Co2Hg3Tl (Fd-3m)

The starting structure is that of Mg3Pt2Al (Fd-3m), with Pt replaced by Co, Al replaced by Tl, and Mg replaced by Hg.

Method
VASP relaxed the atoms and the lattice in PBE, with PBE PAW potentials (Co, Hg, Tl_d), a 520 eV cutoff, Gaussian smearing of 0.1 eV and 4×4×4 k-points along the computed cell's own vectors. The spins are collinear and spin–orbit coupling is left out, so no moment has an orbital part. An atom's moment is the part within a sphere round it, so the atoms' moments needn't add up to the cell's. In a test, such moments on V to Ni lay typically 0.2 to 0.4 μB from measured ordered moments. In a test, a search of spin orders like the one below ended with antiparallel spins for three in four known antiferromagnets, and with parallel ones for seven in eight ferromagnets.

Computing times, on virtual CPUs of a shared Intel Xeon server
Method | k-points | Work | Runs | Total CPU time
PBE (VASP) | 4×4×4 | 1 cell of 24 atoms, relaxed | 6 | 4.3 h
A total includes any relaxation, mostly from another method's geometry, and further runs for band edges, spin states, other properties or references, whose cells and meshes can differ.

A machine-learned potential finds that the relaxed structure, once disturbed, distorts and gains about 106 meV per atom or more. The PBE formation energy is against the pure elements, each relaxed by the same method, and has no fitted corrections. In a test on known compounds, such values lay typically 0.05 eV per atom from measured enthalpies, and over 0.18 in one case of ten.

Results
Property | Method and value
Net spin moment of the 24-atom cell | PBE gives 10.71 μB
Formation energy | PBE gives 0.439 eV/atom
Volume | PBE gives 19.58 Å³ per atom

In PBE the state given has parallel spins, and no gap or one of under 0.1 eV. Its spins started with sizes of 2.5 μB on Co. The crystal was first relaxed from a start with parallel spins, and two other patterns of signs were then tried at that geometry. The first state is the one given. The nearest other had antiparallel spins that cancel, and lay 5 meV per atom of Co above it. So small a difference leaves the true order open. The relaxation kept the symmetry of the atoms and their starting spins. Any distortions of under 0.02 Å were then averaged out.

As the formation energy is positive, the crystal is unstable against its elements in this method.

Structure
The crystal is cubic, Fd-3m (No. 227, origin choice 1), with a = 12.342 Å. These and the sites are of the conventional cell, and the computed one has 24 atoms.

Element | Site | Position | Spin moment in PBE (μB)
Co | 32e | 0.0762, 0.0762, 0.4238 | 1.40
Hg | 48f | 0, 0, 0.1827 | 0.00
Tl | 16d | 0.1250, 0.1250, 0.6250 | −0.04